Relaxed structures: ZnTe

The amount of Bi in ZnTe was varied, by putting it in place of one Te atom in cells of 24 and 12 atoms. In each cell the atoms and the lattice relaxed.

Bi substituting for Te in ZnTe (P6422), 8.33% Bi, relaxed in PBEsol (VASP):
{"group": "C222", "cell": {"a": 8.54, "b": 14.859, "c": 9.562}, "sites": [["Bi", "2c", 0, 0.5, 0.5], ["Te", "2d", 0, 0, 0.5], ["Te", "4k", 0.25, 0.25, 0.5], ["Te", "8l", 0.1225, 0.1264, 0.8353], ["Te", "8l", 0.1227, 0.3755, 0.1675], ["Zn", "2a", 0, 0, 0], ["Zn", "2b", 0, 0.5, 0], ["Zn", "4k", 0.25, 0.25, 0.0034], ["Zn", "8l", 0.127, 0.1249, 0.3337], ["Zn", "8l", 0.132, 0.3771, 0.6667]]}

Bi substituting for Te in ZnTe (P6422), 16.7% Bi, relaxed in PBEsol (VASP):
12
Lattice="2.1291 -3.6737 0 2.1169 3.6666 0 0 0 19.5677" pbc="T T T"
Te 1.065 -1.837 1.513
Zn 2.123 -0.004 3.134
Bi 1.058 1.833 4.892
Zn 1.065 -1.837 6.65
Te 2.123 -0.004 8.271
Zn 1.058 1.833 9.869
Te 1.065 -1.837 11.473
Zn 2.123 -0.004 13.074
Te 1.058 1.833 14.676
Zn 1.065 -1.837 16.277
Te 2.123 -0.004 17.878
Zn 1.058 1.833 19.482
